Relaxed structures: Zr6N6TeS2

In Zr6N6TeS2, every Zr atom was replaced by Ti, Sn or Hf. Each began in the structure of Zr6N6TeS2, and the atoms and the lattice relaxed within its symmetry.

Zr6N6TeS2 (P-31m), relaxed in PBEsol (our DFT code):
{"group": "P-31m", "cell": {"a": 6.276, "c": 6.602}, "sites": [["N", "6k", 0, 0.3328, 0.6316], ["S", "2c", "1/3", "2/3", 0], ["Te", "1a", 0, 0, 0], ["Zr", "6k", 0, 0.3385, 0.3039]]}

Zr6N6TeS2 (P-31m), relaxed in mBEEF (VASP):
{"group": "P-31m", "cell": {"a": 6.315, "c": 6.65}, "sites": [["N", "6k", 0, 0.3333, 0.6304], ["S", "2c", "1/3", "2/3", 0], ["Te", "1a", 0, 0, 0], ["Zr", "6k", 0, 0.3382, 0.3053]]}

Zr6N6TeS2 (P-31m), relaxed in AM05 (SIESTA):
{"group": "P-31m", "cell": {"a": 6.291, "c": 6.601}, "sites": [["N", "6k", 0, 0.3328, 0.6318], ["S", "2c", "1/3", "2/3", 0], ["Te", "1a", 0, 0, 0], ["Zr", "6k", 0, 0.3387, 0.3035]]}

Ti6N6TeS2 (P-31m), unstable to distortion according to a learned potential, relaxed in r2SCAN (our DFT code):
{"group": "P-31m", "cell": {"a": 5.913, "c": 6.369}, "sites": [["N", "6k", 0, 0.3335, 0.6317], ["S", "2c", "1/3", "2/3", 0], ["Te", "1a", 0, 0, 0], ["Ti", "6k", 0, 0.3386, 0.313]]}

Ti6N6TeS2 (P-31m), unstable to distortion according to a learned potential, relaxed in mBEEF (VASP):
{"group": "P-31m", "cell": {"a": 5.891, "c": 6.35}, "sites": [["N", "6k", 0, 0.3331, 0.6324], ["S", "2c", "1/3", "2/3", 0], ["Te", "1a", 0, 0, 0], ["Ti", "6k", 0, 0.3389, 0.3114]]}

Ti6N6TeS2 (P-31m), unstable to distortion according to a learned potential, relaxed in HSE06 (our DFT code):
{"group": "P-31m", "cell": {"a": 5.892, "c": 6.309}, "sites": [["N", "6k", 0, 0.3336, 0.631], ["S", "2c", "1/3", "2/3", 0], ["Te", "1a", 0, 0, 0], ["Ti", "6k", 0, 0.3391, 0.3124]]}

Ti6N6TeS2 (P-31m), unstable to distortion according to a learned potential, relaxed in AM05 (SIESTA):
{"group": "P-31m", "cell": {"a": 5.883, "c": 6.358}, "sites": [["N", "6k", 0, 0.3326, 0.6337], ["S", "2c", "1/3", "2/3", 0], ["Te", "1a", 0, 0, 0], ["Ti", "6k", 0, 0.339, 0.3141]]}

Sn6N6TeS2 (P-31m), unstable to distortion according to a learned potential, relaxed in r2SCAN (our DFT code):
{"group": "P-31m", "cell": {"a": 6.251, "c": 7.035}, "sites": [["N", "6k", 0, 0.3332, 0.6277], ["S", "2c", "1/3", "2/3", 0], ["Sn", "6k", 0, 0.3387, 0.299], ["Te", "1a", 0, 0, 0]]}

Sn6N6TeS2 (P-31m), unstable to distortion according to a learned potential, relaxed in mBEEF (VASP):
{"group": "P-31m", "cell": {"a": 6.272, "c": 6.97}, "sites": [["N", "6k", 0, 0.3337, 0.6276], ["S", "2c", "1/3", "2/3", 0], ["Sn", "6k", 0, 0.3374, 0.2978], ["Te", "1a", 0, 0, 0]]}

Sn6N6TeS2 (P-31m), unstable to distortion according to a learned potential, relaxed in HSE06 (our DFT code):
{"group": "P-31m", "cell": {"a": 6.206, "c": 7.021}, "sites": [["N", "6k", 0, 0.333, 0.6291], ["S", "2c", "1/3", "2/3", 0], ["Sn", "6k", 0, 0.3387, 0.2986], ["Te", "1a", 0, 0, 0]]}

Sn6N6TeS2 (P-31m), unstable to distortion according to a learned potential, relaxed in AM05 (SIESTA):
{"group": "P-31m", "cell": {"a": 6.306, "c": 7.105}, "sites": [["N", "6k", 0, 0.3324, 0.6264], ["S", "2c", "1/3", "2/3", 0], ["Sn", "6k", 0, 0.3396, 0.2959], ["Te", "1a", 0, 0, 0]]}

Hf6N6TeS2 (P-31m), relaxed in r2SCAN (our DFT code):
{"group": "P-31m", "cell": {"a": 6.257, "c": 6.642}, "sites": [["Hf", "6k", 0, 0.338, 0.3051], ["N", "6k", 0, 0.3332, 0.6305], ["S", "2c", "1/3", "2/3", 0], ["Te", "1a", 0, 0, 0]]}

Hf6N6TeS2 (P-31m), relaxed in mBEEF (VASP):
{"group": "P-31m", "cell": {"a": 6.218, "c": 6.598}, "sites": [["Hf", "6k", 0, 0.3377, 0.3061], ["N", "6k", 0, 0.3332, 0.6304], ["S", "2c", "1/3", "2/3", 0], ["Te", "1a", 0, 0, 0]]}

Hf6N6TeS2 (P-31m), relaxed in HSE06 (our DFT code):
{"group": "P-31m", "cell": {"a": 6.253, "c": 6.637}, "sites": [["Hf", "6k", 0, 0.338, 0.3052], ["N", "6k", 0, 0.3332, 0.6305], ["S", "2c", "1/3", "2/3", 0], ["Te", "1a", 0, 0, 0]]}

Hf6N6TeS2 (P-31m), relaxed in AM05 (SIESTA):
{"group": "P-31m", "cell": {"a": 6.223, "c": 6.572}, "sites": [["Hf", "6k", 0, 0.3384, 0.3041], ["N", "6k", 0, 0.3327, 0.6318], ["S", "2c", "1/3", "2/3", 0], ["Te", "1a", 0, 0, 0]]}

Ti6N6TeS2 (P-31m), held on the lattice of Zr6N6TeS2, relaxed in PBEsol (our DFT code):
{"group": "P-31m", "cell": {"a": 6.276, "c": 6.602}, "sites": [["N", "6k", 0, 0.3356, 0.6264], ["S", "2c", "1/3", "2/3", 0], ["Te", "1a", 0, 0, 0], ["Ti", "6k", 0, 0.3386, 0.3298]]}

Ti6N6TeS2 (P-31m), held on the lattice of Zr6N6TeS2, relaxed in r2SCAN (our DFT code):
{"group": "P-31m", "cell": {"a": 6.325, "c": 6.667}, "sites": [["N", "6k", 0, 0.3365, 0.6235], ["S", "2c", "1/3", "2/3", 0], ["Te", "1a", 0, 0, 0], ["Ti", "6k", 0, 0.3392, 0.3297]]}

Ti6N6TeS2 (P-31m), held on the lattice of Zr6N6TeS2, relaxed in mBEEF (VASP):
{"group": "P-31m", "cell": {"a": 6.315, "c": 6.65}, "sites": [["N", "6k", 0, 0.3353, 0.6243], ["S", "2c", "1/3", "2/3", 0], ["Te", "1a", 0, 0, 0], ["Ti", "6k", 0, 0.3364, 0.3272]]}

Ti6N6TeS2 (P-31m), held on the lattice of Zr6N6TeS2, relaxed in HSE06 (our DFT code):
{"group": "P-31m", "cell": {"a": 6.297, "c": 6.639}, "sites": [["N", "6k", 0, 0.3369, 0.6216], ["S", "2c", "1/3", "2/3", 0], ["Te", "1a", 0, 0, 0], ["Ti", "6k", 0, 0.3398, 0.3286]]}

Ti6N6TeS2 (P-31m), held on the lattice of Zr6N6TeS2, relaxed in AM05 (SIESTA):
{"group": "P-31m", "cell": {"a": 6.291, "c": 6.601}, "sites": [["N", "6k", 0, 0.3357, 0.6271], ["S", "2c", "1/3", "2/3", 0], ["Te", "1a", 0, 0, 0], ["Ti", "6k", 0, 0.3392, 0.3296]]}
